Relaxed structures: CsO

In CsO, a fraction x of the Cs atoms was replaced by Rb. Every composition used one cell of 8 atoms with 4 of these sites, and the atoms and the lattice relaxed.

CsO (Immm), relaxed in RPBE (SIESTA):
{"group": "Immm", "cell": {"a": 4.414, "b": 6.908, "c": 7.847}, "sites": [["Cs", "4i", 0, 0, 0.2625], ["O", "4g", 0, 0.3877, 0]]}

Cs3RbO4 (C2), relaxed in RPBE (SIESTA):
{"group": "C2", "cell": {"a": 8.054, "b": 7.727, "c": 8.053, "beta": 113.8}, "sites": [["Cs", "2a", 0, 0.2519, 0], ["Cs", "2b", 0, 0.2451, 0.5], ["Cs", "2b", 0, 0.7654, 0.5], ["O", "4c", 0.1909, 0.0045, 0.8127], ["O", "4c", 0.1938, 0.5024, 0.3023], ["Rb", "2a", 0, 0.7238, 0]]}

CsRbO2 (Imm2), relaxed in PBEsol (VASP):
{"group": "Imm2", "cell": {"a": 4.216, "b": 6.201, "c": 7.235}, "sites": [["Cs", "2a", 0, 0, 0.2483], ["O", "4d", 0, 0.3792, 0.007], ["Rb", "2a", 0, 0, 0.7378]]}

CsRbO2 (Imm2), relaxed in RPBE (SIESTA):
{"group": "Imm2", "cell": {"a": 4.382, "b": 6.595, "c": 7.602}, "sites": [["Cs", "2a", 0, 0, 0.2551], ["O", "4d", 0, 0.3821, 0.0067], ["Rb", "2a", 0, 0, 0.7316]]}

CsRb3O4 (C2), relaxed in RPBE (SIESTA):
{"group": "C2", "cell": {"a": 7.762, "b": 7.498, "c": 7.765, "beta": 111.55}, "sites": [["Cs", "2a", 0, 0.7516, 0], ["O", "4c", 0.1854, 0.4978, 0.3172], ["O", "4c", 0.1932, 0.9957, 0.8039], ["Rb", "2a", 0, 0.272, 0], ["Rb", "2b", 0, 0.2305, 0.5], ["Rb", "2b", 0, 0.7588, 0.5]]}

RbO (Immm), relaxed in RPBE (SIESTA):
{"group": "Immm", "cell": {"a": 4.353, "b": 6.24, "c": 7.391}, "sites": [["O", "4g", 0, 0.3751, 0], ["Rb", "4i", 0, 0, 0.2627]]}
